Relaxed structures: Ga6AsP5

In Ga6AsP5, a fraction x of the Ga atoms was replaced by Al. Every composition used one cell of 12 atoms with 6 of these sites, and the atoms and the lattice relaxed.

Ga6AsP5 (R3), relaxed in WC (GPAW):
{"group": "R3", "cell": {"a": 6.734, "c": 19.222}, "sites": [["As", "3a", 0, 0, 0.7916], ["Ga", "3a", 0, 0, 0.3348], ["Ga", "3a", 0, 0, 0.6644], ["Ga", "3a", 0, 0, 0.999], ["Ga", "9b", 0.0017, 0.3422, 0.8343], ["P", "3a", 0, 0, 0.1236], ["P", "3a", 0, 0, 0.459], ["P", "9b", 0.0001, 0.3313, 0.2915]]}

Ga6AsP5 (R3), relaxed in MS2 (GPAW):
{"group": "R3", "cell": {"a": 6.746, "c": 19.248}, "sites": [["As", "3a", 0, 0, 0.2083], ["Ga", "3a", 0, 0, 0.001], ["Ga", "3a", 0, 0, 0.3355], ["Ga", "3a", 0, 0, 0.6653], ["Ga", "9b", 0.0083, 0.335, 0.4991], ["P", "3a", 0, 0, 0.541], ["P", "3a", 0, 0, 0.8763], ["P", "9b", 0.002, 0.3352, 0.3751]]}

Al2Ga4AsP5 (P1), relaxed in r2SCAN (VASP):
12
Lattice="3.3528 1.9361 6.3821 -3.3526 1.9365 6.3819 0.0005 -3.872 6.3818" pbc="T T T"
Al -0.002 0 0.021
As 0 0.002 3.985
Ga 0.002 -0.002 6.422
P -1.131 -1.934 7.183
P 2.24 -0.014 7.183
P -1.108 1.945 7.182
Al -1.155 -1.888 9.555
Ga 2.216 -0.054 9.555
Ga -1.059 1.945 9.552
P 0.001 0.002 10.361
Ga 0 0.001 12.739
P -0.001 0 16.781

Al2Ga4AsP5 (P1), relaxed in PBEsol (VASP):
12
Lattice="3.3484 1.9334 6.3688 -3.3474 1.9337 6.3682 0.0007 -3.8663 6.3683" pbc="T T T"
Al -0.002 -0.001 0.027
As 0.004 -0.001 3.974
Ga 0.004 -0.002 6.409
P -1.132 -1.926 7.164
P 2.234 -0.019 7.171
P -1.099 1.942 7.165
Al -1.156 -1.882 9.535
Ga 2.211 -0.057 9.535
Ga -1.053 1.943 9.529
P 0.004 0.007 10.34
Ga 0.001 0.002 12.71
P -0.006 -0.001 16.748

Al4Ga2AsP5 (P1), relaxed in PBEsol (VASP):
12
Lattice="3.3575 1.9377 6.375 -3.3559 1.9377 6.3742 0.0007 -3.8759 6.3747" pbc="T T T"
Al -0.001 0.002 0.027
As 0.001 -0.005 3.983
Al -0.002 -0.003 6.426
P -1.141 -1.938 7.174
P 2.247 -0.019 7.172
P -1.107 1.956 7.169
Al -1.157 -1.895 9.548
Ga 2.222 -0.056 9.539
Al -1.058 1.95 9.543
P 0.009 0 10.343
Ga 0.002 0.002 12.716
P -0.002 0.005 16.764

Al4Ga2AsP5 (P1), relaxed in WC (GPAW):
12
Lattice="3.3649 1.9418 6.3937 -3.3671 1.9428 6.3945 -0.0002 -3.8863 6.3946" pbc="T T T"
Al 0.001 0.001 0.021
As 0.004 0.006 4.004
Al -0.005 -0.002 6.449
P -1.133 -1.946 7.196
P 2.246 -0.008 7.186
P -1.121 1.95 7.2
Al -1.161 -1.904 9.572
Ga 2.23 -0.05 9.571
Al -1.067 1.955 9.575
P -0.006 -0.002 10.367
Ga -0.003 -0.002 12.756
P 0.003 -0.006 16.815

Al4Ga2AsP5 (P1), relaxed in MS2 (GPAW):
12
Lattice="3.3661 1.942 6.399 -3.3719 1.9439 6.4015 -0.0012 -3.8901 6.4015" pbc="T T T"
Al 0.001 0 0.018
As 0.004 0.008 4.009
Al -0.007 -0.003 6.454
P -1.131 -1.949 7.205
P 2.244 -0.006 7.192
P -1.126 1.945 7.21
Al -1.163 -1.906 9.582
Ga 2.231 -0.047 9.582
Al -1.072 1.954 9.586
P -0.012 -0.003 10.377
Ga -0.007 -0.005 12.772
P 0.001 -0.011 16.829

Al5GaAsP5 (R3), relaxed in PBEsol (VASP):
{"group": "R3", "cell": {"a": 6.721, "c": 19.133}, "sites": [["Al", "3a", 0, 0, 0.0014], ["Al", "3a", 0, 0, 0.3358], ["Al", "9b", 0.0096, 0.3355, 0.4992], ["As", "3a", 0, 0, 0.2082], ["Ga", "3a", 0, 0, 0.6649], ["P", "3a", 0, 0, 0.5409], ["P", "3a", 0, 0, 0.8767], ["P", "9b", 0.0033, 0.3364, 0.3749]]}

Al6AsP5 (R3), relaxed in r2SCAN (VASP):
{"group": "R3", "cell": {"a": 6.729, "c": 19.155}, "sites": [["Al", "3a", 0, 0, 0.001], ["Al", "3a", 0, 0, 0.3358], ["Al", "3a", 0, 0, 0.6656], ["Al", "9b", 0.0086, 0.3348, 0.4991], ["As", "3a", 0, 0, 0.2083], ["P", "3a", 0, 0, 0.5411], ["P", "3a", 0, 0, 0.8762], ["P", "9b", 0.0019, 0.3352, 0.375]]}

Al6AsP5 (R3), relaxed in PBEsol (VASP):
{"group": "R3", "cell": {"a": 6.729, "c": 19.14}, "sites": [["Al", "3a", 0, 0, 0.3346], ["Al", "3a", 0, 0, 0.664], ["Al", "3a", 0, 0, 0.9988], ["Al", "9b", 0.0018, 0.3425, 0.8342], ["As", "3a", 0, 0, 0.7918], ["P", "3a", 0, 0, 0.1236], ["P", "3a", 0, 0, 0.4591], ["P", "9b", 0.0022, 0.3355, 0.9584]]}

Al6AsP5 (R3), relaxed in WC (GPAW):
{"group": "R3", "cell": {"a": 6.731, "c": 19.152}, "sites": [["Al", "3a", 0, 0, 0.0012], ["Al", "3a", 0, 0, 0.3359], ["Al", "3a", 0, 0, 0.6654], ["Al", "9b", 0.0092, 0.3351, 0.4991], ["As", "3a", 0, 0, 0.2082], ["P", "3a", 0, 0, 0.5409], ["P", "3a", 0, 0, 0.8764], ["P", "9b", 0, 0.3312, 0.7083]]}

Al6AsP5 (R3), relaxed in MS2 (GPAW):
{"group": "R3", "cell": {"a": 6.734, "c": 19.166}, "sites": [["Al", "3a", 0, 0, 0.0011], ["Al", "3a", 0, 0, 0.3358], ["Al", "3a", 0, 0, 0.6655], ["Al", "9b", 0.0091, 0.3349, 0.4991], ["As", "3a", 0, 0, 0.2082], ["P", "3a", 0, 0, 0.541], ["P", "3a", 0, 0, 0.8763], ["P", "9b", 0.0021, 0.3353, 0.375]]}
